Relaxed structures: HfTi2GeO8

In HfTi2GeO8, every Ge atom was replaced by Si or Zr. Each began in the structure of HfTi2GeO8, and the atoms and the lattice relaxed within its symmetry.

HfTi2GeO8 (Pmmm), relaxed in PBEsol (GPAW):
{"group": "Pmmm", "cell": {"a": 3.005, "b": 6.555, "c": 6.566}, "sites": [["Ge", "1h", 0.5, 0.5, 0.5], ["Hf", "1b", 0.5, 0, 0], ["O", "2o", 0.5, 0.3139, 0], ["O", "2p", 0.5, 0.1991, 0.5], ["O", "2q", 0, 0, 0.2072], ["O", "2r", 0, 0.5, 0.3097], ["Ti", "1c", 0, 0, 0.5], ["Ti", "1e", 0, 0.5, 0]]}

HfTi2ZrO8 (Pmmm), unstable to distortion according to a learned potential, relaxed in PBEsol (GPAW):
{"group": "Pmmm", "cell": {"a": 3.1, "b": 6.638, "c": 6.694}, "sites": [["Hf", "1b", 0.5, 0, 0], ["O", "2m", 0, 0.2052, 0], ["O", "2n", 0, 0.2948, 0.5], ["O", "2s", 0.5, 0, 0.313], ["O", "2t", 0.5, 0.5, 0.1866], ["Ti", "1c", 0, 0, 0.5], ["Ti", "1e", 0, 0.5, 0], ["Zr", "1h", 0.5, 0.5, 0.5]]}

HfTi2SiO8 (Pmmm), held on the lattice of HfTi2GeO8, relaxed in PBEsol (GPAW):
{"group": "Pmmm", "cell": {"a": 3.005, "b": 6.555, "c": 6.565}, "sites": [["Hf", "1b", 0.5, 0, 0], ["O", "2o", 0.5, 0.3141, 0], ["O", "2p", 0.5, 0.2073, 0.5], ["O", "2q", 0, 0, 0.2075], ["O", "2r", 0, 0.5, 0.3191], ["Si", "1h", 0.5, 0.5, 0.5], ["Ti", "1c", 0, 0, 0.5], ["Ti", "1e", 0, 0.5, 0]]}
